Computed properties of CsIF2 (P63/mmc)

The starting structure is a calculated one from the Alexandria database (agm005726865).

Method
HSE06: hybrid DFT (our DFT code), gave the structure
r2SCAN: meta-GGA DFT (our DFT code), relaxed for itself
DD-r2SCANH+SOC: dielectric-dependent hybrid DFT (our DFT code), at the HSE06 geometry
PET-MAD-S 1.6: machine-learned potential, relaxed for itself

Computing times, on virtual CPUs of a shared AMD EPYC server
Method | k-points | One run
HSE06 (our DFT code) | 6×6×2 | 48 s on 2 CPUs
r2SCAN (our DFT code) | 6×6×2 | 22 s on 1 CPU
r2SCAN+D3(BJ) (GPAW) | 6×6×2 | not given
DD-r2SCANH+SOC (our DFT code) | 3×3×1 | 2.3 min on 2 CPUs
PET-MAD-S 1.6 | n/a | under 1 s on 1 CPU
One run is the wall time to compute the 8-atom cell from scratch, at fixed geometry with those k-points, plus any analysis of its bands, orbitals and charges, which differs between methods. One run of DD-r2SCANH+SOC (our DFT code) leaves out the run for its permittivity.

The formation energy's elemental references include the I2 molecule. DD-r2SCANH is a dielectric-dependent global hybrid on r2SCAN, whose share of exact exchange is 1/ε∞. By the cell's electronic permittivity in r2SCAN, 1/ε∞ is 44.6%.

Structure
The crystal is hexagonal (P63/mmc). Its primitive cell in extended XYZ format, in Å:
8
Lattice="4.9626 0 0 -2.4813 4.2977 0 0 0 12.8598" pbc="T T T"
F 0 2.865 1.123
F 2.481 1.433 11.737
F 2.481 1.433 7.553
F 0 2.865 5.307
I 0 2.865 3.215
I 2.481 1.433 9.645
Cs 0 0 0
Cs 0 0 6.43

Cs has 6 F at 3.08 Å.

Properties
Band gap (eV): HSE06 gives 3.88, r2SCAN gives 3.00, DD-r2SCANH+SOC gives 6.05
Formation energy (eV/atom): HSE06 gives −1.962, r2SCAN gives −2.070, PET-MAD-S 1.6 gives −2.101
Volume per atom (Å³): HSE06 gives 34.28, r2SCAN gives 32.96, PET-MAD-S 1.6 gives 33.15
Harmonic-mean electron mass (m_e): r2SCAN gives 0.921
Harmonic-mean hole mass (m_e): r2SCAN gives 2.12
Highest TO phonon at Γ (cm⁻¹): HSE06 gives 469, r2SCAN gives 460, PET-MAD-S 1.6 gives 476

In HSE06 the gap is direct. LDA in the program VASP disagrees on the volume per atom, giving 29.32 Å³.

Stability
At 0 K, HSE06 finds a vibration that is very soft or unstable.